Relaxed structures: NaHSe

In NaHSe, every Se atom was replaced by S or Te. Each began in the structure of NaHSe, and the atoms and the lattice relaxed within its symmetry.

NaHSe (P21/m), relaxed in LDA (our DFT code):
{"group": "P2_1/m", "cell": {"a": 3.823, "b": 4.687, "c": 5.944, "beta": 98.37}, "sites": [["H", "2e", 0.3968, 0.75, 0.1214], ["Na", "2e", 0.248, 0.25, 0.26], ["Se", "2e", 0.2369, 0.25, 0.75]]}

NaHSe (P21/m), relaxed in r2SCAN+D3(BJ) (our DFT code):
{"group": "P2_1/m", "cell": {"a": 4.042, "b": 4.598, "c": 6.115, "beta": 100.45}, "sites": [["H", "2e", 0.4428, 0.75, 0.1004], ["Na", "2e", 0.2514, 0.25, 0.2591], ["Se", "2e", 0.234, 0.25, 0.744]]}

NaHSe (P21/m), relaxed in CAM-B3LYP (our DFT code):
{"group": "P2_1/m", "cell": {"a": 4.14, "b": 4.7, "c": 6.193, "beta": 99.3}, "sites": [["H", "2e", 0.4498, 0.75, 0.112], ["Na", "2e", 0.2357, 0.25, 0.26], ["Se", "2e", 0.2338, 0.25, 0.7436]]}

NaHSe (P21/m), relaxed in AM05 (SIESTA):
{"group": "P2_1/m", "cell": {"a": 3.978, "b": 4.885, "c": 6.145, "beta": 98.99}, "sites": [["H", "2e", 0.4056, 0.75, 0.1233], ["Na", "2e", 0.2352, 0.25, 0.259], ["Se", "2e", 0.2379, 0.25, 0.7492]]}

NaHS (P21/m), relaxed in r2SCAN+D3(BJ) (our DFT code):
{"group": "P2_1/m", "cell": {"a": 3.858, "b": 4.408, "c": 5.867, "beta": 99.81}, "sites": [["H", "2e", 0.4457, 0.75, 0.1034], ["Na", "2e", 0.2404, 0.25, 0.2669], ["S", "2e", 0.244, 0.25, 0.7516]]}

NaHS (P21/m), relaxed in CAM-B3LYP (our DFT code):
{"group": "P2_1/m", "cell": {"a": 3.948, "b": 4.462, "c": 5.975, "beta": 99.37}, "sites": [["H", "2e", 0.4581, 0.75, 0.1093], ["Na", "2e", 0.2293, 0.25, 0.2696], ["S", "2e", 0.2421, 0.25, 0.7493]]}

NaHS (P21/m), relaxed in AM05 (SIESTA):
{"group": "P2_1/m", "cell": {"a": 3.805, "b": 4.668, "c": 5.887, "beta": 98.56}, "sites": [["H", "2e", 0.4157, 0.75, 0.1237], ["Na", "2e", 0.2318, 0.25, 0.2646], ["S", "2e", 0.2434, 0.25, 0.7546]]}

NaHTe (P21/m), relaxed in HSE06 (our DFT code):
{"group": "P2_1/m", "cell": {"a": 4.477, "b": 4.95, "c": 6.73, "beta": 101.74}, "sites": [["H", "2e", 0.4613, 0.75, 0.0877], ["Na", "2e", 0.2612, 0.25, 0.2522], ["Te", "2e", 0.2197, 0.25, 0.734]]}

NaHTe (P21/m), relaxed in r2SCAN+D3(BJ) (our DFT code):
{"group": "P2_1/m", "cell": {"a": 4.413, "b": 4.877, "c": 6.593, "beta": 101.38}, "sites": [["H", "2e", 0.4537, 0.75, 0.0867], ["Na", "2e", 0.2643, 0.25, 0.2486], ["Te", "2e", 0.2207, 0.25, 0.7342]]}

NaHTe (P21/m), relaxed in AM05 (SIESTA):
{"group": "P2_1/m", "cell": {"a": 4.437, "b": 5.001, "c": 6.684, "beta": 102.64}, "sites": [["H", "2e", 0.4412, 0.75, 0.0868], ["Na", "2e", 0.2608, 0.25, 0.25], ["Te", "2e", 0.2199, 0.25, 0.7339]]}

NaHS (P21/m), held on the lattice of NaHSe, relaxed in HSE06 (our DFT code):
{"group": "P2_1/m", "cell": {"a": 4.112, "b": 4.694, "c": 6.223, "beta": 100.36}, "sites": [["H", "2e", 0.4738, 0.75, 0.1151], ["Na", "2e", 0.2052, 0.25, 0.271], ["S", "2e", 0.2329, 0.25, 0.7483]]}

NaHS (P21/m), held on the lattice of NaHSe, relaxed in LDA (our DFT code):
{"group": "P2_1/m", "cell": {"a": 3.824, "b": 4.687, "c": 5.944, "beta": 98.39}, "sites": [["H", "2e", 0.4258, 0.75, 0.1265], ["Na", "2e", 0.2196, 0.25, 0.2671], ["S", "2e", 0.2399, 0.25, 0.755]]}

NaHS (P21/m), held on the lattice of NaHSe, relaxed in r2SCAN+D3(BJ) (our DFT code):
{"group": "P2_1/m", "cell": {"a": 4.042, "b": 4.599, "c": 6.115, "beta": 100.41}, "sites": [["H", "2e", 0.4627, 0.75, 0.1077], ["Na", "2e", 0.228, 0.25, 0.2688], ["S", "2e", 0.2414, 0.25, 0.7499]]}

NaHS (P21/m), held on the lattice of NaHSe, relaxed in CAM-B3LYP (our DFT code):
{"group": "P2_1/m", "cell": {"a": 4.141, "b": 4.678, "c": 6.221, "beta": 99.59}, "sites": [["H", "2e", 0.482, 0.75, 0.1219], ["Na", "2e", 0.1874, 0.25, 0.2728], ["S", "2e", 0.2271, 0.25, 0.7467]]}

NaHS (P21/m), held on the lattice of NaHSe, relaxed in AM05 (SIESTA):
{"group": "P2_1/m", "cell": {"a": 3.984, "b": 4.882, "c": 6.145, "beta": 99.04}, "sites": [["H", "2e", 0.4387, 0.75, 0.1311], ["Na", "2e", 0.2046, 0.25, 0.262], ["S", "2e", 0.2337, 0.25, 0.7528]]}
